Relaxed structures: MnFePt2Ni4

In MnFePt2Ni4, every Mn atom was replaced by Co or Pd. Each began in the structure of MnFePt2Ni4, and the atoms and the lattice relaxed within its symmetry.

MnFePt2Ni4 (P-4m2), spin-polarized, relaxed in r2SCAN (VASP):
{"group": "P-4m2", "cell": {"a": 3.69, "c": 14.646}, "sites": [["Fe", "2g", 0, 0.5, 0.6238], ["Mn", "2g", 0, 0.5, 0.127], ["Ni", "1a", 0, 0, 0], ["Ni", "1d", 0, 0, 0.5], ["Ni", "2f", 0.5, 0.5, 0.2542], ["Ni", "2g", 0, 0.5, 0.3767], ["Ni", "2g", 0, 0.5, 0.8741], ["Pt", "1b", 0.5, 0.5, 0], ["Pt", "1c", 0.5, 0.5, 0.5], ["Pt", "2e", 0, 0, 0.2539]]}

MnFePt2Ni4 (P-4m2), spin-polarized, relaxed in PBEsol (VASP):
{"group": "P-4m2", "cell": {"a": 3.631, "c": 14.501}, "sites": [["Fe", "2g", 0, 0.5, 0.6246], ["Mn", "2g", 0, 0.5, 0.1253], ["Ni", "1a", 0, 0, 0], ["Ni", "1d", 0, 0, 0.5], ["Ni", "2f", 0.5, 0.5, 0.2519], ["Ni", "2g", 0, 0.5, 0.3756], ["Ni", "2g", 0, 0.5, 0.8747], ["Pt", "1b", 0.5, 0.5, 0], ["Pt", "1c", 0.5, 0.5, 0.5], ["Pt", "2e", 0, 0, 0.2509]]}

FeCoPt2Ni4 (P-4m2), spin-polarized, relaxed in PBEsol (VASP):
{"group": "P-4m2", "cell": {"a": 3.612, "c": 14.455}, "sites": [["Co", "2g", 0, 0.5, 0.1244], ["Fe", "2g", 0, 0.5, 0.6256], ["Ni", "1a", 0, 0, 0], ["Ni", "1d", 0, 0, 0.5], ["Ni", "2f", 0.5, 0.5, 0.2494], ["Ni", "2g", 0, 0.5, 0.3737], ["Ni", "2g", 0, 0.5, 0.8763], ["Pt", "1b", 0.5, 0.5, 0], ["Pt", "1c", 0.5, 0.5, 0.5], ["Pt", "2e", 0, 0, 0.2485]]}
